Computed properties of Al2PAs (Cc)

This crystal was modelled from Ga2PAs (Cm; itself made from GaP by substitution) by replacing Ga by Al, then rearranging the P and As atoms into a pattern of space group Cc.

Method
Structure relaxed by PBEsol in the program GPAW. Also run on that structure: the hybrid HSEsol (VASP). Relaxed separately: the machine-learned potential PET-OMAD-S.

Computing times, on virtual CPUs of a shared server
Method | k-points | One run
PBEsol (GPAW) | 4×4×4 | 4.3 min on 2 CPUs
rSCAN (VASP) | 4×4×4 | not given
HSEsol (VASP) | 2×2×2 | not given
PET-OMAD-S | n/a | under 1 s on 1 CPU
One run is the wall time to compute the 16-atom cell from scratch, at fixed geometry with those k-points, plus any analysis of its bands, orbitals and charges, which differs between methods.

The formation energy's elemental references include orthorhombic P.

Properties
Band gap (eV): PBEsol gives 1.33, HSEsol gives 2.06
Formation energy (eV/atom): PBEsol gives −0.501, PET-OMAD-S gives −0.497
Volume per atom (Å³): PBEsol gives 21.70, PET-OMAD-S gives 21.62
Bulk modulus (GPa): PET-OMAD-S gives 76

In PBEsol the gap is direct in this ordered cell; the valence edge is mainly As p and P p.

Stability
At 0 K, PET-OMAD-S finds no imaginary vibration in a supercell of 32 atoms.

Structure
The crystal is monoclinic (Cc). Its primitive cell in extended XYZ format, in Å:
16
Lattice="6.5385 -1.9751 -0.0014 -1.1867 3.9465 6.7283 -1.1898 -3.9436 6.73" pbc="T T T"
P -0.608 -1.986 8.011
P -0.577 1.99 7.995
P 3.558 -0.003 2.941
P 2.984 1.968 6.345
As 2.381 0.003 9.668
As 2.987 -1.969 6.344
As 0.019 0.017 4.64
As -1.191 -0.014 11.383
Al 6.506 -1.973 0.056
Al -1.144 0 6.804
Al 2.436 0.043 5.045
Al 1.224 -0.042 11.82
Al 4.717 -3.943 10.051
Al -1.735 1.972 10.068
Al 1.732 -2.014 8.445
Al 2.951 -1.932 1.672